Crystal record: La5TiAl2C2 (I4/mmm)

La5TiAl2C2 was built from Ti3AlC (Pm-3m) by replacing 83.3% of the Ti by La in an ordered pattern.

Structure relaxed by r2SCAN in a DFT program. Relaxed separately: the hybrid HSE06, PBEsol and the machine-learned potential PET-MAD-S 1.6.

Computing times, on virtual CPUs of a shared AMD EPYC server
Method | k-points | One run
r2SCAN | 7×7×7 | 86 s on 1 CPU
PBEsol | 7×7×7 | 55 s on 1 CPU
HSE06 | 7×7×7 | 60 s on 12 CPUs
PET-MAD-S 1.6 | n/a | under 1 s on 1 CPU
One run is the wall time to compute the 10-atom cell from scratch, at fixed geometry with those k-points, plus any analysis of its bands, orbitals and charges, which differs between methods.

A machine-learned potential finds that this structure, once disturbed, distorts and gains at least 32 meV per atom. The formation energy's elemental references include diamond-cubic C. HSE06 tends to make a metal's bands too wide and its moments too large, so a GGA is often nearer to measurement. The density of states is a broadened average over interpolated bands, and can be 20% or more from the value at the Fermi level itself.

data_La5TiAl2C2
_symmetry_space_group_name_H-M 'I4/mmm'
_symmetry_Int_Tables_number 139
_cell_length_a 7.342
_cell_length_b 7.342
_cell_length_c 9.534
_cell_angle_alpha 90
_cell_angle_beta 90
_cell_angle_gamma 90
loop_
_atom_site_label
_atom_site_fract_x
_atom_site_fract_y
_atom_site_fract_z
C1 0 0 0.2849
Al1 0 0.5 0
La1 0.25 0.25 0.25
La2 0 0 0
Ti1 0 0 0.5

Property | r2SCAN | HSE06 | PBEsol | PET-MAD-S 1.6
Formation energy (eV/atom) | −0.279 | −0.256 | −0.165 | −0.278
Volume per atom (Å³) | 25.70 | 25.63 | 24.55 | 25.45
Bulk modulus (GPa) | n/a | 68 | 69 | 65
Density of states within 0.4 eV of E_F (states/eV per atom) | 0.66 | 0.50 | 0.77 | n/a
Shear modulus (GPa) | n/a | 47 | 40 | 39
Debye temperature from elasticity (K) | n/a | 331 | 307 | 302

It has no band gap in r2SCAN. It has none in HSE06 either.

At 0 K, r2SCAN finds it unstable, with imaginary vibration at the zone centre (down to 81i cm⁻¹).